Relaxed structures: TaCo4Cu

Biaxial strain was applied to TaCo4Cu in the (001) plane. Positive strain is tensile. The atoms and the rest of the lattice relaxed, so that the only stress is the imposed one.

TaCo4Cu (F-43m), +1.5% biaxial strain in the (001) plane, spin-polarized, relaxed in PBEsol (VASP):
{"group": "I-4m2", "cell": {"a": 4.673, "c": 6.416}, "sites": [["Co", "8i", 0, 0.2495, 0.3761], ["Cu", "2d", 0, 0.5, 0.75], ["Ta", "2a", 0, 0, 0]]}

TaCo4Cu (F-43m), +3% biaxial strain in the (001) plane, spin-polarized, relaxed in PBEsol (VASP):
{"group": "I-4m2", "cell": {"a": 4.742, "c": 6.326}, "sites": [["Co", "8i", 0, 0.2501, 0.3766], ["Cu", "2d", 0, 0.5, 0.75], ["Ta", "2a", 0, 0, 0]]}

TaCo4Cu (F-43m), +4.5% biaxial strain in the (001) plane, spin-polarized, relaxed in PBEsol (VASP):
{"group": "I-4m2", "cell": {"a": 4.811, "c": 6.241}, "sites": [["Co", "8i", 0, 0.2506, 0.377], ["Cu", "2d", 0, 0.5, 0.75], ["Ta", "2a", 0, 0, 0]]}

TaCo4Cu (F-43m), +4.5% biaxial strain in the (001) plane, other dimensions held, spin-polarized, relaxed in PBEsol (VASP):
{"group": "I-4m2", "cell": {"a": 4.811, "c": 6.51}, "sites": [["Co", "8i", 0, 0.2499, 0.3759], ["Cu", "2d", 0, 0.5, 0.75], ["Ta", "2a", 0, 0, 0]]}
